Relaxed structures: La2InTe

The crystal structure of La2InTe was changed from Cmcm to Pmmm or R-3m. The composition was held, and the atoms and the lattice relaxed within each structure's symmetry.

La2InTe (Cmcm), relaxed in PBEsol (VASP):
{"group": "Cmcm", "cell": {"a": 4.653, "b": 24.8, "c": 4.472}, "sites": [["In", "4c", 0, 0.4598, 0.75], ["La", "4c", 0, 0.0649, 0.75], ["La", "4c", 0, 0.32, 0.75], ["Te", "4c", 0, 0.1919, 0.75]]}

La2InTe (Cmcm), relaxed in SCAN+rVV10 (VASP):
{"group": "Cmcm", "cell": {"a": 4.706, "b": 24.95, "c": 4.528}, "sites": [["In", "4c", 0, 0.4604, 0.75], ["La", "4c", 0, 0.0643, 0.75], ["La", "4c", 0, 0.3219, 0.75], ["Te", "4c", 0, 0.1922, 0.75]]}

La2InTe (Pmmm), unstable to distortion according to a learned potential, relaxed in PBEsol (VASP):
{"group": "Pmmm", "cell": {"a": 4.283, "b": 4.8, "c": 6.44}, "sites": [["In", "1c", 0, 0, 0.5], ["La", "1a", 0, 0, 0], ["La", "1h", 0.5, 0.5, 0.5], ["Te", "1f", 0.5, 0.5, 0]]}

La2InTe (R-3m), relaxed in SCAN+rVV10 (VASP):
{"group": "R-3m", "cell": {"a": 4.433, "c": 24.298}, "sites": [["In", "3a", 0, 0, 0], ["La", "6c", 0, 0, 0.2494], ["Te", "3b", 0, 0, 0.5]]}
